Relaxed structures: In2PAs

One point defect at a time was put into strained In2PAs: P vacancy; As vacancy. The perfect cell has 32 atoms. Its lattice was held, and the atoms relaxed.

In2PAs (Pmm2), under +1% of biaxial strain in the (100) plane ({110} on the underlying cubic axes), relaxed in LDA (VASP):
{"group": "Pmm2", "cell": {"a": 4.168, "b": 4.239, "c": 5.989}, "sites": [["As", "1d", 0.5, 0.5, 0.0015], ["In", "1b", 0, 0.5, 0.7404], ["In", "1c", 0.5, 0, 0.2567], ["P", "1a", 0, 0, 0.5014]]}

A neutral P vacancy in In2PAs (Pmm2), under +1% of biaxial strain in the (100) plane ({110} on the underlying cubic axes), 32-atom cell, relaxed in LDA (VASP):
{"group": "Fmm2", "cell": {"a": 16.671, "b": 16.955, "c": 11.978}, "sites": [["As", "16e", 0.122, 0.1238, 0.0053], ["As", "16e", 0.1237, 0.122, 0.4933], ["In", "8c", 0, 0.1185, 0.1475], ["In", "8c", 0, 0.1243, 0.6268], ["In", "8d", 0.1138, 0, 0.3532], ["In", "8d", 0.1253, 0, 0.8746], ["In", "16e", 0.1243, 0.249, 0.8735], ["In", "16e", 0.2489, 0.1239, 0.6278], ["P", "4a", 0, 0, 0.7498], ["P", "8b", 0.25, 0.25, 0.2491], ["P", "8c", 0, 0.2482, 0.7505], ["P", "8d", 0.2494, 0, 0.249]]}

A neutral As vacancy in In2PAs (Pmm2), under +1% of biaxial strain in the (100) plane ({110} on the underlying cubic axes), 32-atom cell, relaxed in LDA (VASP):
{"group": "Fmm2", "cell": {"a": 16.671, "b": 16.955, "c": 11.978}, "sites": [["As", "4a", 0, 0, 0.7493], ["As", "8b", 0.25, 0.25, 0.2493], ["As", "8c", 0, 0.2341, 0.2451], ["As", "8d", 0.2325, 0, 0.2544], ["In", "8c", 0, 0.1001, 0.1166], ["In", "8c", 0, 0.1322, 0.6281], ["In", "8d", 0.0967, 0, 0.3837], ["In", "8d", 0.1326, 0, 0.8729], ["In", "16e", 0.1232, 0.2474, 0.3797], ["In", "16e", 0.2475, 0.1229, 0.1221], ["P", "16e", 0.1239, 0.1248, 0.5039], ["P", "16e", 0.1252, 0.1238, 0.9947]]}
